Relaxed structures: PtS2

One point defect at a time was put into a sheet of strained PtS2: S vacancy; Pt vacancy; S-on-Pt antisite. The perfect cell has 36 atoms. Its lattice was held, and the atoms relaxed.

A sheet of PtS2, under +2% of biaxial strain in its plane, relaxed in PBEsol (VASP):
36
Lattice="10.8151 -6.2441 0 0 12.4882 0 0 0 15.4162" pbc="T T F"
S 9.013 -5.203 6.533
S 3.605 -2.081 6.533
S 7.21 -2.081 6.533
S 1.803 1.041 6.533
S 5.408 1.041 6.533
S 9.013 1.041 6.533
S 0 4.163 6.533
S 3.605 4.163 6.533
S 7.21 4.163 6.533
S 1.803 7.285 6.533
S 5.408 7.285 6.533
S 0 10.407 6.533
Pt 5.408 -3.122 7.708
Pt 9.013 -3.122 7.708
Pt 0 0 7.708
Pt 3.605 0 7.708
Pt 7.21 0 7.708
Pt 1.803 3.122 7.708
Pt 5.408 3.122 7.708
Pt 9.013 3.122 7.708
Pt 0 6.244 7.708
Pt 3.605 6.244 7.708
Pt 7.21 6.244 7.708
Pt 1.803 9.366 7.708
S 7.21 -4.163 8.884
S 1.803 -1.041 8.884
S 5.408 -1.041 8.884
S 9.013 -1.041 8.884
S 0 2.081 8.884
S 3.605 2.081 8.884
S 7.21 2.081 8.884
S 1.803 5.203 8.884
S 5.408 5.203 8.884
S 9.013 5.203 8.884
S 0 8.325 8.884
S 3.605 8.325 8.884

A neutral S vacancy in a sheet of PtS2, under +2% of biaxial strain in its plane, 36-atom cell, relaxed in PBEsol (VASP):
35
Lattice="10.8151 -6.2441 0 0 12.4882 0 0 0 15.4162" pbc="T T F"
S 9.05 -5.202 6.536
S 7.214 -2.084 6.526
S 3.585 -2.05 6.536
S 5.37 1.043 6.536
S 9.013 1.041 6.54
S 0.017 4.129 6.536
S 3.588 4.129 6.536
S 7.206 4.16 6.526
S 1.803 7.29 6.526
S 5.408 7.285 6.54
S 0.02 10.439 6.536
Pt 5.404 -3.111 7.703
Pt 9.023 -3.128 7.712
Pt 0.03 0.018 7.743
Pt 3.575 0.018 7.743
Pt 7.199 -0.003 7.703
Pt 1.803 3.087 7.743
Pt 5.397 3.116 7.712
Pt 9.016 3.133 7.703
Pt 0.008 6.236 7.703
Pt 3.597 6.236 7.703
Pt 7.222 6.241 7.703
Pt 1.803 9.378 7.712
S 7.213 -4.163 8.877
S 1.803 -1.01 8.881
S 5.416 -1.045 8.868
S 9.015 -1.043 8.877
S 0.026 2.066 8.881
S 3.579 2.066 8.881
S 7.207 2.081 8.877
S 1.803 5.213 8.868
S 5.405 5.201 8.877
S 9.004 5.199 8.868
S 0.001 8.329 8.877
S 3.604 8.329 8.877

A neutral Pt vacancy in a sheet of PtS2, under +2% of biaxial strain in its plane, 36-atom cell, relaxed in PBEsol (VASP):
35
Lattice="10.8151 -6.2441 0 0 12.4882 0 0 0 15.4162" pbc="T T F"
S 8.694 7.464 6.059
S 7.191 -2.105 6.513
S 8.958 0.955 6.535
S 7.185 4.057 6.451
S 0.075 4.23 6.451
S 3.647 4.246 6.535
S 5.414 7.306 6.513
S 5.277 1.02 6.596
S 1.751 7.4 6.596
S 3.478 10.476 6.722
S 1.455 1.062 6.955
S 10.619 4.446 6.955
Pt 9.068 -3.191 7.498
Pt 7.293 6.223 7.498
Pt 7.155 -0.07 7.718
Pt 10.802 0.003 7.718
Pt 8.921 2.989 7.718
Pt 5.394 3.125 7.718
Pt 1.867 3.261 7.718
Pt 3.634 6.32 7.718
Pt 5.394 9.369 7.718
Pt 3.495 0.027 7.938
Pt 1.72 9.441 7.938
S 0.169 1.804 8.48
S 9.333 5.188 8.48
S 7.311 8.263 8.713
S 9.037 -1.15 8.839
S 5.511 5.23 8.839
S 5.374 -1.056 8.922
S 7.141 2.004 8.901
S 1.831 5.295 8.901
S 3.597 8.355 8.922
S 10.714 2.02 8.984
S 3.603 2.193 8.984
S 2.094 11.274 9.377

A neutral S-on-Pt antisite in a sheet of PtS2, under +2% of biaxial strain in its plane, 36-atom cell, relaxed in PBEsol (VASP):
36
Lattice="10.8151 -6.2441 0 0 12.4882 0 0 0 15.4162" pbc="T T F"
S 8.97 -5.179 6.476
S 3.603 -2.08 6.533
S 7.214 -2.087 6.534
S 5.401 1.039 6.534
S 9.015 1.047 6.534
S 1.845 1.065 6.476
S 0 4.16 6.533
S 3.601 4.158 6.534
S 7.212 4.164 6.533
S 1.8 7.291 6.534
S 5.414 7.284 6.534
S 0 10.358 6.476
Pt 5.408 -3.122 7.708
Pt 9.018 -3.131 7.708
S 0 0 7.708
Pt 3.594 0 7.708
Pt 7.21 0 7.708
Pt 1.797 3.113 7.708
Pt 5.408 3.122 7.708
Pt 9.018 3.131 7.708
Pt 0 6.244 7.708
Pt 3.605 6.244 7.708
Pt 7.221 6.244 7.708
Pt 1.797 9.375 7.708
S 7.212 -4.164 8.883
S 1.845 -1.065 8.94
S 5.401 -1.039 8.883
S 9.015 -1.047 8.883
S 0 2.13 8.94
S 3.603 2.08 8.883
S 7.214 2.087 8.883
S 1.8 5.197 8.883
S 5.414 5.205 8.883
S 8.97 5.179 8.94
S 0 8.328 8.883
S 3.601 8.331 8.883
